Relaxed structures: BiTaSe4

Sheets with different numbers of (100) layers were taken from layered BiTaSe4, stacked as in the bulk. Indices refer to the conventional cell of the ordered crystal (P2/m). On the hexagonal axes of the simpler crystal in which Ta and Bi aren't told apart, (100) is of the type {0001}. Each sheet stands free in vacuum, and its atoms and in-plane lattice relaxed.

A sheet of BiTaSe4 (P2/m), 1 layer, unstable to distortion according to a learned potential, relaxed in PBE+D3(BJ) (VASP):
6
Lattice="3.7509 0 0 0 6.9397 0 0 0 16.224" pbc="T T F"
Se 1.875 5.472 6.498
Se 0 2.443 6.579
Bi 0 0 8.112
Ta 1.875 3.47 8.112
Se 0 4.497 9.645
Se 1.875 1.468 9.726

A sheet of BiTaSe4 (P2/m), 2 layers, relaxed in PBE+D3(BJ) (VASP):
12
Lattice="3.7341 0 0 0 6.9825 0 0 0 22.0478" pbc="T T F"
Se 1.867 5.45 6.417
Se 0 2.502 6.561
Bi 0 6.926 7.871
Ta 1.867 3.385 8.223
Se 0 4.563 9.598
Se 1.867 1.425 9.685
Se 0 2.671 12.449
Se 1.867 5.808 12.363
Ta 1.867 3.849 13.825
Bi 0 0.307 14.177
Se 0 4.731 15.487
Se 1.867 1.783 15.63
